Relaxed structures: W2MoVS8

A uniaxial stress strained W2MoVS8 along [001]. Positive strain is tensile. Indices refer to the conventional cell of the ordered crystal (Pmm2). On the hexagonal axes of the simpler crystal in which V and Mo aren't told apart, [001] is of the type <10-10>. The atoms and the rest of the lattice relaxed, so that the only stress is the imposed one.

W2MoVS8 (Pmm2), relaxed in PBE+D3(BJ) (VASP):
{"group": "Pmm2", "cell": {"a": 3.15, "b": 11.882, "c": 5.463}, "sites": [["Mo", "1d", 0.5, 0.5, 0.8346], ["S", "2g", 0, 0.1323, 0.3326], ["S", "2g", 0, 0.3718, 0.6606], ["S", "2h", 0.5, 0.1324, 0.8329], ["S", "2h", 0.5, 0.374, 0.1743], ["V", "1b", 0, 0.5, 0.3324], ["W", "1a", 0, 0, 0.666], ["W", "1c", 0.5, 0, 0.1661]]}

W2MoVS8 (Pmm2), -2% uniaxial strain along [001], relaxed in PBE+D3(BJ) (VASP):
{"group": "Pmm2", "cell": {"a": 3.164, "b": 11.914, "c": 5.354}, "sites": [["Mo", "1d", 0.5, 0.5, 0.8346], ["S", "2g", 0, 0.1328, 0.3304], ["S", "2g", 0, 0.3712, 0.6627], ["S", "2h", 0.5, 0.1328, 0.8308], ["S", "2h", 0.5, 0.3738, 0.1765], ["V", "1b", 0, 0.5, 0.3335], ["W", "1a", 0, 0, 0.6655], ["W", "1c", 0.5, 0, 0.1656]]}

W2MoVS8 (Pmm2), -1% uniaxial strain along [001], relaxed in PBE+D3(BJ) (VASP):
{"group": "Pmm2", "cell": {"a": 3.157, "b": 11.898, "c": 5.409}, "sites": [["Mo", "1d", 0.5, 0.5, 0.8347], ["S", "2g", 0, 0.1326, 0.3315], ["S", "2g", 0, 0.3715, 0.6616], ["S", "2h", 0.5, 0.1327, 0.8319], ["S", "2h", 0.5, 0.3739, 0.1754], ["V", "1b", 0, 0.5, 0.3329], ["W", "1a", 0, 0, 0.6657], ["W", "1c", 0.5, 0, 0.1658]]}

W2MoVS8 (Pmm2), +1% uniaxial strain along [001], relaxed in PBE+D3(BJ) (VASP):
{"group": "Pmm2", "cell": {"a": 3.144, "b": 11.868, "c": 5.518}, "sites": [["Mo", "1d", 0.5, 0.5, 0.8346], ["S", "2g", 0, 0.1321, 0.3335], ["S", "2g", 0, 0.3721, 0.6597], ["S", "2h", 0.5, 0.1322, 0.8339], ["S", "2h", 0.5, 0.3742, 0.1733], ["V", "1b", 0, 0.5, 0.332], ["W", "1a", 0, 0, 0.6662], ["W", "1c", 0.5, 0, 0.1663]]}

W2MoVS8 (Pmm2), +2% uniaxial strain along [001], relaxed in PBE+D3(BJ) (VASP):
{"group": "Pmm2", "cell": {"a": 3.138, "b": 11.854, "c": 5.572}, "sites": [["Mo", "1d", 0.5, 0.5, 0.8345], ["S", "2g", 0, 0.1319, 0.3345], ["S", "2g", 0, 0.3723, 0.6589], ["S", "2h", 0.5, 0.132, 0.8348], ["S", "2h", 0.5, 0.3744, 0.1724], ["V", "1b", 0, 0.5, 0.3316], ["W", "1a", 0, 0, 0.6665], ["W", "1c", 0.5, 0, 0.1665]]}

W2MoVS8 (Pmm2), +2% uniaxial strain along [001], other dimensions held, relaxed in PBE+D3(BJ) (VASP):
{"group": "Pmm2", "cell": {"a": 3.15, "b": 11.882, "c": 5.572}, "sites": [["Mo", "1d", 0.5, 0.5, 0.8346], ["S", "2g", 0, 0.1314, 0.3341], ["S", "2g", 0, 0.3728, 0.6594], ["S", "2h", 0.5, 0.1315, 0.8343], ["S", "2h", 0.5, 0.3748, 0.1727], ["V", "1b", 0, 0.5, 0.3318], ["W", "1a", 0, 0, 0.6663], ["W", "1c", 0.5, 0, 0.1663]]}
